Relaxed structures: In2Al2P3Sb

In In2Al2P3Sb, a fraction x of the In atoms was replaced by Ga. Every composition used one cell of 8 atoms with 2 of these sites, and the atoms and the lattice relaxed.

In2Al2P3Sb (Cm), relaxed in HSE06:
{"group": "Cm", "cell": {"a": 13.613, "b": 4.143, "c": 7.174, "beta": 99.6}, "sites": [["Al", "2a", 0.1871, 0, 0.0658], ["Al", "2a", 0.4269, 0.5, 0.2826], ["In", "2a", 0.1993, 0.5, 0.5625], ["In", "2a", 0.438, 0, 0.8383], ["P", "2a", 0.0088, 0, 0.0185], ["P", "2a", 0.2484, 0, 0.7708], ["P", "2a", 0.2494, 0.5, 0.2267], ["Sb", "2a", 0.4921, 0, 0.4848]]}

In2Al2P3Sb (Cm), relaxed in r2SCAN+D3(BJ)-ATM:
{"group": "Cm", "cell": {"a": 13.574, "b": 4.133, "c": 7.154, "beta": 99.64}, "sites": [["Al", "2a", 0.187, 0, 0.066], ["Al", "2a", 0.4268, 0.5, 0.2824], ["In", "2a", 0.1995, 0.5, 0.5622], ["In", "2a", 0.4381, 0, 0.8384], ["P", "2a", 0.0091, 0, 0.019], ["P", "2a", 0.2482, 0, 0.7713], ["P", "2a", 0.2493, 0.5, 0.226], ["Sb", "2a", 0.492, 0, 0.4847]]}

InGaAl2P3Sb (Cm), relaxed in PBEsol:
{"group": "Cm", "cell": {"a": 13.345, "b": 4.052, "c": 7.031, "beta": 99.93}, "sites": [["Al", "2a", 0.1843, 0, 0.0622], ["Al", "2a", 0.4269, 0.5, 0.2806], ["Ga", "2a", 0.4376, 0, 0.838], ["In", "2a", 0.2024, 0.5, 0.5673], ["P", "2a", 0.0022, 0, 0.9998], ["P", "2a", 0.2466, 0.5, 0.2266], ["P", "2a", 0.2585, 0, 0.7768], ["Sb", "2a", 0.4915, 0, 0.4986]]}

InGaAl2P3Sb (Cm), relaxed in r2SCAN:
{"group": "Cm", "cell": {"a": 13.384, "b": 4.063, "c": 7.058, "beta": 99.89}, "sites": [["Al", "2a", 0.1845, 0, 0.062], ["Al", "2a", 0.4268, 0.5, 0.2809], ["Ga", "2a", 0.4376, 0, 0.8375], ["In", "2a", 0.2022, 0.5, 0.5672], ["P", "2a", 0.0022, 0, 0.0007], ["P", "2a", 0.2468, 0.5, 0.2264], ["P", "2a", 0.2586, 0, 0.7772], ["Sb", "2a", 0.4913, 0, 0.4981]]}

InGaAl2P3Sb (Cm), relaxed in r2SCAN+D3(BJ)-ATM:
{"group": "Cm", "cell": {"a": 13.335, "b": 4.048, "c": 7.032, "beta": 99.9}, "sites": [["Al", "2a", 0.1844, 0, 0.062], ["Al", "2a", 0.4268, 0.5, 0.2808], ["Ga", "2a", 0.4377, 0, 0.8377], ["In", "2a", 0.2023, 0.5, 0.5671], ["P", "2a", 0.0022, 0, 0.0005], ["P", "2a", 0.2467, 0.5, 0.2262], ["P", "2a", 0.2586, 0, 0.7773], ["Sb", "2a", 0.4913, 0, 0.4983]]}

Ga2Al2P3Sb (Cm), relaxed in PBEsol:
{"group": "Cm", "cell": {"a": 13.183, "b": 3.974, "c": 6.885, "beta": 100.01}, "sites": [["Al", "2a", 0.1838, 0, 0.0625], ["Al", "2a", 0.4278, 0.5, 0.2852], ["Ga", "2a", 0.2026, 0.5, 0.5688], ["Ga", "2a", 0.435, 0, 0.8319], ["P", "2a", 0.2457, 0.5, 0.2427], ["P", "2a", 0.2534, 0, 0.759], ["P", "2a", 0.4998, 0.5, 0.9982], ["Sb", "2a", 0.0019, 0.5, 0.5017]]}

Ga2Al2P3Sb (Cm), relaxed in r2SCAN:
{"group": "Cm", "cell": {"a": 13.214, "b": 3.984, "c": 6.904, "beta": 100.0}, "sites": [["Al", "2a", 0.1838, 0, 0.0624], ["Al", "2a", 0.428, 0.5, 0.2857], ["Ga", "2a", 0.2023, 0.5, 0.5684], ["Ga", "2a", 0.4351, 0, 0.8317], ["P", "2a", 0.246, 0.5, 0.2423], ["P", "2a", 0.2534, 0, 0.7591], ["P", "2a", 0.4998, 0.5, 0.999], ["Sb", "2a", 0.0017, 0.5, 0.5014]]}
